Relaxed structures: In2GaAlAs4

In In2GaAlAs4, a fraction x of the In atoms was replaced by Sc. Every composition used one cell of 8 atoms with 2 of these sites, and the atoms and the lattice relaxed.

ScInGaAlAs4 (Pm), relaxed in r2SCAN (VASP):
{"group": "Pm", "cell": {"a": 7.29, "b": 4.137, "c": 7.294, "beta": 111.45}, "sites": [["Al", "1b", 0.2491, 0.5, 0.7501], ["As", "1a", 0.142, 0, 0.8697], ["As", "1a", 0.63, 0, 0.3588], ["As", "1b", 0.1145, 0.5, 0.3877], ["As", "1b", 0.6159, 0.5, 0.8827], ["Ga", "1b", 0.7504, 0.5, 0.2493], ["In", "1a", 0.7527, 0, 0.7481], ["Sc", "1a", 0.2452, 0, 0.2535]]}

ScInGaAlAs4 (Pm), relaxed in PBEsol (VASP):
{"group": "Pm", "cell": {"a": 7.274, "b": 4.124, "c": 7.281, "beta": 111.75}, "sites": [["Al", "1b", 0.2495, 0.5, 0.7503], ["As", "1a", 0.1274, 0, 0.8563], ["As", "1a", 0.6431, 0, 0.3719], ["As", "1b", 0.1182, 0.5, 0.3829], ["As", "1b", 0.6133, 0.5, 0.8865], ["Ga", "1b", 0.7514, 0.5, 0.2506], ["In", "1a", 0.2525, 0, 0.2463], ["Sc", "1a", 0.7445, 0, 0.7552]]}

ScInGaAlAs4 (Pm), relaxed in LDA (CP2K):
{"group": "Pm", "cell": {"a": 7.216, "b": 4.092, "c": 7.22, "beta": 111.81}, "sites": [["Al", "1b", 0.2494, 0.5, 0.7502], ["As", "1a", 0.1447, 0, 0.8731], ["As", "1a", 0.6271, 0, 0.3567], ["As", "1b", 0.1146, 0.5, 0.3866], ["As", "1b", 0.6167, 0.5, 0.8818], ["Ga", "1b", 0.7494, 0.5, 0.2487], ["In", "1a", 0.7538, 0, 0.7477], ["Sc", "1a", 0.2442, 0, 0.2551]]}

Sc2GaAlAs4 (Amm2), relaxed in PBEsol (VASP):
{"group": "Amm2", "cell": {"a": 4.085, "b": 8.167, "c": 12.154}, "sites": [["Al", "2b", 0.5, 0, 0.2496], ["As", "2a", 0, 0, 0.1344], ["As", "2a", 0, 0, 0.6343], ["As", "4e", 0.5, 0.2494, 0.3657], ["Ga", "2b", 0.5, 0, 0.7503], ["Sc", "4d", 0, 0.2494, 0]]}

Sc2GaAlAs4 (Amm2), relaxed in LDA (CP2K):
{"group": "Amm2", "cell": {"a": 4.051, "b": 8.098, "c": 12.038}, "sites": [["Al", "2b", 0.5, 0, 0.2495], ["As", "2a", 0, 0, 0.134], ["As", "2a", 0, 0, 0.6337], ["As", "4e", 0.5, 0.2489, 0.3662], ["Ga", "2b", 0.5, 0, 0.7504], ["Sc", "4d", 0, 0.2493, 0]]}
